Crystal record: ZrAuZn2 (P4/mmm)

ZrAuZn2 was built from ZrAuGa2 (P4/mmm) by replacing Ga by Zn.

Method
We optimised the atoms and lattice with plane-wave r2SCAN in our DFT code, keeping the symmetry. For comparison we relaxed it with PBEsol (our DFT code).

Computing times, on virtual CPUs of a shared AMD EPYC server
Method | k-points | One run
r2SCAN (our DFT code) | 9×9×9 | 30 s on 1 CPU
PBEsol (our DFT code) | 9×9×9 | 18 s on 1 CPU
OFR2 (VASP) | 9×9×9 | not given
LAK (VASP) | 9×9×9 | not given
HSE06 (our DFT code) | 7×7×7 | 45 s on 2 CPUs
One run is the wall time to compute the 4-atom cell from scratch, at fixed geometry with those k-points, plus any analysis of its bands, orbitals and charges, which differs between methods.

The plasma energy is the unscreened one, from the bands' slopes on the Fermi surface, which was sampled on a fine grid of its own, and not on the k-mesh. It is not the plasmon's energy, which is shifted by transitions between bands. Among metals that have been measured, Drude fits to optical data mostly come within 10% of such values for simple and noble metals. They are up to about 40% lower for transition metals and their compounds, and lower still for strongly correlated ones. The mean over directions is a root mean square. Spin-orbit coupling can matter with Au: in tests on metals with 5d elements, it lowered the plasma energy by 5% typically and 17% at most. The resistivity is only the part that phonons cause in a perfect, ordered crystal, by the Boltzmann equation with harmonic phonons and no thermal expansion. In tests, half of 74 compounds measured 1.1 to 2 times r2SCAN's value, or 1.2 to 2.1 times PBEsol's, in part from their defects. A quarter measured more, carbides often several times as much, and a few about a third less than was computed. Spin-orbit coupling is left out, and can matter with Au: in tests with Ta, W, Re, Ir and Pt, leaving it out put the resistivity 4 to 36% low. With a mean free path under about 3 nm a real metal's resistivity begins to saturate. That is left out, and may be why PBEsol puts titanium's and vanadium's about 25% high. The mean over directions is the inverse of the mean conductivity, and is near a polycrystal's value.

Structure
The crystal is tetragonal (P4/mmm). Its primitive cell in POSCAR format:
ZrAuZn2
1.0
4.0713 0 0
0 4.0713 0
0 0 4.1626
Zn Zr Au
2 1 1
Direct
0 0.5 0.5
0.5 0 0.5
0 0 0
0.5 0.5 0

Stability
At 0 K, r2SCAN finds an imaginary vibration in a supercell of 864 atoms, which may only come from too few k-points, though PBEsol finds no imaginary vibration in a supercell of 108 atoms.

Properties
Property | r2SCAN | PBEsol
Formation energy (eV/atom) | −0.319 | −0.311
Volume per atom (Å³) | 17.25 | 16.86
Resistivity from phonons at 300 K (mean over directions), in μΩ cm | n/a | 36.5
Drude plasma energy (mean over directions), in eV | 5.86 | 5.73

It has no band gap in r2SCAN, and the states at the Fermi level are mainly Zr d. It has none in HSE06 either.